Relaxed structures: Fe3C

A uniaxial stress strained Fe3C along [001]. Positive strain is tensile. The atoms and the rest of the lattice relaxed, so that the only stress is the imposed one.

Fe3C (Pnma), spin-polarized, relaxed in PBE (GPAW):
{"group": "Pnma", "cell": {"a": 5.054, "b": 6.742, "c": 4.502}, "sites": [["C", "4c", 0.1236, 0.75, 0.562], ["Fe", "4c", 0.0357, 0.25, 0.8373], ["Fe", "8d", 0.1764, 0.0676, 0.3321]]}

Fe3C (Pnma), -2% uniaxial strain along [001], spin-polarized, relaxed in PBE (GPAW):
{"group": "Pnma", "cell": {"a": 5.077, "b": 6.797, "c": 4.412}, "sites": [["C", "4c", 0.1212, 0.75, 0.5668], ["Fe", "4c", 0.0365, 0.25, 0.8394], ["Fe", "8d", 0.1763, 0.0676, 0.3321]]}

Fe3C (Pnma), -1% uniaxial strain along [001], spin-polarized, relaxed in PBE (GPAW):
{"group": "Pnma", "cell": {"a": 5.067, "b": 6.767, "c": 4.457}, "sites": [["C", "4c", 0.1225, 0.75, 0.5642], ["Fe", "4c", 0.0361, 0.25, 0.8384], ["Fe", "8d", 0.1763, 0.0676, 0.3322]]}

Fe3C (Pnma), +1% uniaxial strain along [001], spin-polarized, relaxed in PBE (GPAW):
{"group": "Pnma", "cell": {"a": 5.041, "b": 6.719, "c": 4.547}, "sites": [["C", "4c", 0.1247, 0.75, 0.5601], ["Fe", "4c", 0.0353, 0.25, 0.8362], ["Fe", "8d", 0.1766, 0.0677, 0.332]]}

Fe3C (Pnma), +2% uniaxial strain along [001], spin-polarized, relaxed in PBE (GPAW):
{"group": "Pnma", "cell": {"a": 5.027, "b": 6.698, "c": 4.592}, "sites": [["C", "4c", 0.1257, 0.75, 0.5583], ["Fe", "4c", 0.035, 0.25, 0.8351], ["Fe", "8d", 0.1768, 0.0678, 0.3319]]}

Fe3C (Pnma), +2% uniaxial strain along [001], other dimensions held, spin-polarized, relaxed in PBE (GPAW):
{"group": "Pnma", "cell": {"a": 5.054, "b": 6.742, "c": 4.592}, "sites": [["C", "4c", 0.1254, 0.75, 0.559], ["Fe", "4c", 0.0361, 0.25, 0.8343], ["Fe", "8d", 0.176, 0.0681, 0.3309]]}
